Computed properties of Zr3C2N (P-3m1)

The starting structure is a calculated one from the Open Quantum Materials Database.

How was it computed?
Structure relaxed by r2SCAN in our DFT code. Relaxed separately: PBEsol (our DFT code).

Computing times, on virtual CPUs of a shared AMD EPYC server
Method | k-points | One run
r2SCAN (our DFT code) | 13×13×5 | 34 s on 1 CPU
PBEsol (our DFT code) | 13×13×5 | 18 s on 1 CPU
r2SCAN-L (VASP) | 13×13×5 | not given
r2SCAN+SOC (our DFT code) | 13×13×5 | 54 s on 1 CPU
HSE06 (our DFT code) | 11×11×4 | 32 s on 4 CPUs
HSE12s (our DFT code) | 11×11×4 | 32 s on 4 CPUs
RPA@r2SCAN (VASP) | n/a | not given
One run is the wall time to compute the 6-atom cell from scratch, at fixed geometry with those k-points, plus any analysis of its bands, orbitals and charges, which differs between methods. The RPA's time for a cell covers about twenty starts of its program, on the primitive cell and several k-meshes, which count as one run.

The formation energy's elemental references include diamond-cubic C. The plasma energy is the unscreened one, from the bands' slopes on the Fermi surface, which was sampled on a fine grid of its own, and not on the k-mesh. It is not the plasmon's energy, which is shifted by transitions between bands. Among metals that have been measured, Drude fits to optical data mostly come within 10% of such values for simple and noble metals. They are up to about 40% lower for transition metals and their compounds, and lower still for strongly correlated ones. The mean over directions is a root mean square. The resistivity is only the part that phonons cause in a perfect, ordered crystal, by the Boltzmann equation with harmonic phonons and no thermal expansion. In tests, half of 74 compounds measured 1.1 to 2 times r2SCAN's value, or 1.2 to 2.1 times PBEsol's, in part from their defects. A quarter measured more, carbides often several times as much, and a few about a third less than was computed. The mean over directions is the inverse of the mean conductivity, and is near a polycrystal's value.

Where are the atoms?
data_Zr3C2N
_symmetry_space_group_name_H-M 'P-3m1'
_symmetry_Int_Tables_number 164
_cell_length_a 3.304
_cell_length_b 3.304
_cell_length_c 8.096
_cell_angle_alpha 90
_cell_angle_beta 90
_cell_angle_gamma 120
loop_
_atom_site_label
_atom_site_fract_x
_atom_site_fract_y
_atom_site_fract_z
C1 0.6667 0.3333 0.1723
N1 0 0 0.5
Zr1 0 0 0
Zr2 0.3333 0.6667 0.3299

What is known of its stability?
At 0 K, r2SCAN finds no imaginary vibration in a supercell of 300 atoms. The RPA's numerical error is about 5 meV per atom in a crystal with a clear gap and 15 in one without, or at times three times that, so it doesn't resolve smaller differences. In RPA@r2SCAN (VASP), at the r2SCAN geometry, this crystal's formation energy from the elements is −1.340 eV/atom.

What does the calculation predict?
Formation energy (eV/atom): r2SCAN gives −1.411, PBEsol gives −1.306
Volume per atom (Å³): r2SCAN gives 12.76, PBEsol gives 12.45
Resistivity from phonons at 300 K (mean over directions), in μΩ cm: r2SCAN gives 12.3, PBEsol gives 11.6
Drude plasma energy (mean over directions), in eV: r2SCAN gives 5.17, PBEsol gives 5.17

It has no band gap in r2SCAN, and the states at the Fermi level are mainly Zr d. It has none in HSE06 or HSE12s either.